Relaxed structures: Pb2HfNbO6

One point defect at a time was put into Pb2HfNbO6: O vacancy (site 2 of 3); O vacancy (site 3 of 3); Nb-on-Pb antisite. The perfect cell has 30 atoms. Its lattice was held, and the atoms relaxed.

Pb2HfNbO6 (I4mm), relaxed in r2SCAN (VASP):
{"group": "I4mm", "cell": {"a": 5.809, "c": 8.183}, "sites": [["Hf", "2a", 0, 0, 0.7172], ["Nb", "2a", 0, 0, 0.2162], ["O", "2a", 0, 0, 0.4571], ["O", "2a", 0, 0, 0.9646], ["O", "8c", 0.2473, 0.2473, 0.2016], ["Pb", "4b", 0, 0.5, 0.4973]]}

A neutral O vacancy (site 2 of 3) in Pb2HfNbO6 (I4mm), 30-atom cell, relaxed in r2SCAN (VASP):
29
Lattice="0 5.8088 0 5.8088 0 0 -2.9044 -2.9044 -12.2749" pbc="T T T"
Pb 2.904 0 -12.137
Pb 0 2.904 -12.137
O 0 0 -11.975
O 2.904 2.904 -11.947
O -1.421 -1.421 -9.98
O 1.421 -1.421 -9.98
Nb 0 0 -10.029
O -1.421 1.421 -9.98
O 1.421 1.421 -9.98
Hf 2.904 2.904 -9.92
Pb 2.904 0 -7.976
Pb 0 2.904 -7.976
O 0 0 -7.901
Nb 2.904 2.904 -6.067
Hf 0 0 -5.863
O 1.456 1.456 -5.685
O 4.353 1.456 -5.685
O 1.456 4.353 -5.685
O 4.353 4.353 -5.685
Pb 2.904 0 -4.069
Pb 0 2.904 -4.069
O 2.904 2.904 -3.847
O 0 0 -3.685
Hf 2.904 2.904 -1.851
Nb 0 0 -1.759
O 1.43 1.43 -1.631
O 4.379 1.43 -1.631
O 1.43 4.379 -1.631
O 4.379 4.379 -1.631

A neutral O vacancy (site 2 of 3) in Pb2HfNbO6 (I4mm), 30-atom cell, relaxed in PBEsol (VASP):
29
Lattice="0 5.7775 0 5.7775 0 0 -2.8888 -2.8888 -12.2239" pbc="T T T"
Pb 2.889 0 -12.038
Pb 0 2.889 -12.038
O 0 0 -11.949
O 2.889 2.889 -11.905
O -1.415 -1.415 -9.96
O 1.415 -1.415 -9.96
Nb 0 0 -9.97
O -1.415 1.415 -9.96
O 1.415 1.415 -9.96
Hf 2.889 2.889 -9.876
O 0 0 -7.882
Pb 2.889 0 -7.909
Pb 0 2.889 -7.909
Nb 2.889 2.889 -5.971
Hf 0 0 -5.807
O 1.453 1.453 -5.68
O 4.324 1.453 -5.68
O 1.453 4.324 -5.68
O 4.324 4.324 -5.68
Pb 2.889 0 -3.996
Pb 0 2.889 -3.996
O 2.889 2.889 -3.874
O 0 0 -3.684
Hf 2.889 2.889 -1.825
Nb 0 0 -1.74
O 1.42 1.42 -1.667
O 4.357 1.42 -1.667
O 1.42 4.357 -1.667
O 4.357 4.357 -1.667

A neutral O vacancy (site 3 of 3) in Pb2HfNbO6 (I4mm), 30-atom cell, relaxed in r2SCAN (VASP):
29
Lattice="0 5.8088 0 5.8088 0 0 -2.9044 -2.9044 -12.2749" pbc="T T T"
O 0 0 -11.996
Pb 2.904 0 -11.921
Pb 0 2.904 -11.921
Hf 2.904 2.904 -9.978
O -1.421 -1.421 -9.917
O 1.421 -1.421 -9.917
Nb 0 0 -9.868
O -1.421 1.421 -9.917
O 1.421 1.421 -9.917
O 2.904 2.904 -7.951
O 0 0 -7.923
Pb 2.904 0 -7.761
Pb 0 2.904 -7.761
O 1.475 1.475 -5.991
O 4.334 1.475 -5.991
O 1.475 4.334 -5.991
O 4.334 4.334 -5.991
Nb 2.904 2.904 -5.864
Hf 0 0 -5.772
O 2.904 2.904 -3.938
O 0 0 -3.775
Pb 2.904 0 -3.554
Pb 0 2.904 -3.554
O 1.448 1.448 -1.938
O 4.36 1.448 -1.938
O 1.448 4.36 -1.938
O 4.36 4.36 -1.938
Hf 2.904 2.904 -1.76
Nb 0 0 -1.556

A neutral O vacancy (site 3 of 3) in Pb2HfNbO6 (I4mm), 30-atom cell, relaxed in PBEsol (VASP):
29
Lattice="0 5.7775 0 5.7775 0 0 -2.8888 -2.8888 -12.2239" pbc="T T T"
O 0 0 -11.933
Pb 2.889 0 -11.905
Pb 0 2.889 -11.905
O -1.415 -1.415 -9.855
O 1.415 -1.415 -9.855
O -1.415 1.415 -9.855
O 1.415 1.415 -9.855
Hf 2.889 2.889 -9.938
Nb 0 0 -9.845
O 0 0 -7.866
O 2.889 2.889 -7.909
Pb 2.889 0 -7.777
Pb 0 2.889 -7.777
O 1.468 1.468 -5.924
O 4.309 1.468 -5.924
Nb 2.889 2.889 -5.85
O 1.468 4.309 -5.924
O 4.309 4.309 -5.924
Hf 0 0 -5.765
O 2.889 2.889 -3.907
O 0 0 -3.716
Pb 2.889 0 -3.595
Pb 0 2.889 -3.595
O 1.436 1.436 -1.912
O 4.342 1.436 -1.912
O 1.436 4.342 -1.912
O 4.342 4.342 -1.912
Hf 2.889 2.889 -1.784
Nb 0 0 -1.622

A neutral Nb-on-Pb antisite in Pb2HfNbO6 (I4mm), 30-atom cell, relaxed in r2SCAN (VASP):
30
Lattice="0 5.8088 0 5.8088 0 0 -2.9044 -2.9044 -12.2749" pbc="T T T"
Pb 2.904 0 -12.235
O 2.904 2.904 -11.97
O 0 0 -11.868
Hf 2.904 2.904 -9.955
Nb 0 0 -9.887
O -1.4 -1.512 -9.704
O 1.4 -1.512 -9.704
O -1.4 1.512 -9.704
O 1.4 1.512 -9.704
Nb 2.904 0 -9.319
Pb 0 2.904 -8.068
O 0 0 -7.859
O 2.904 2.904 -7.753
Hf 0 0 -5.901
Nb 2.904 2.904 -5.89
O 1.452 1.489 -5.639
O 4.357 1.489 -5.639
O 1.452 4.32 -5.639
O 4.357 4.32 -5.639
Pb 2.904 0 -4.068
Pb 0 2.904 -4.074
O 2.904 2.904 -3.759
O 0 0 -3.706
Nb 0 0 -1.804
Hf 2.904 2.904 -1.784
O 1.481 1.375 -1.658
O 4.327 1.375 -1.658
O 1.481 4.433 -1.658
O 4.327 4.433 -1.658
Pb 2.904 0 -0.048

A neutral Nb-on-Pb antisite in Pb2HfNbO6 (I4mm), 30-atom cell, relaxed in PBEsol (VASP):
30
Lattice="0 5.7775 0 5.7775 0 0 -2.8888 -2.8888 -12.2239" pbc="T T T"
Pb 2.889 0 -12.204
O 2.889 2.889 -11.93
O 0 0 -11.83
Hf 2.889 2.889 -9.904
Nb 0 0 -9.841
O -1.389 -1.495 -9.658
O 1.389 -1.495 -9.658
O -1.389 1.495 -9.658
O 1.389 1.495 -9.658
Nb 2.889 0 -9.335
Pb 0 2.889 -7.991
O 0 0 -7.829
O 2.889 2.889 -7.722
Hf 0 0 -5.868
Nb 2.889 2.889 -5.855
O 1.447 1.485 -5.619
O 4.331 1.485 -5.619
O 1.447 4.292 -5.619
O 4.331 4.292 -5.619
Pb 2.889 0 -4.015
Pb 0 2.889 -4.037
O 0 0 -3.7
O 2.889 2.889 -3.748
Nb 0 0 -1.792
Hf 2.889 2.889 -1.765
O 1.472 1.364 -1.665
O 4.305 1.364 -1.665
O 1.472 4.414 -1.665
O 4.305 4.414 -1.665
Pb 2.889 0 -0.04
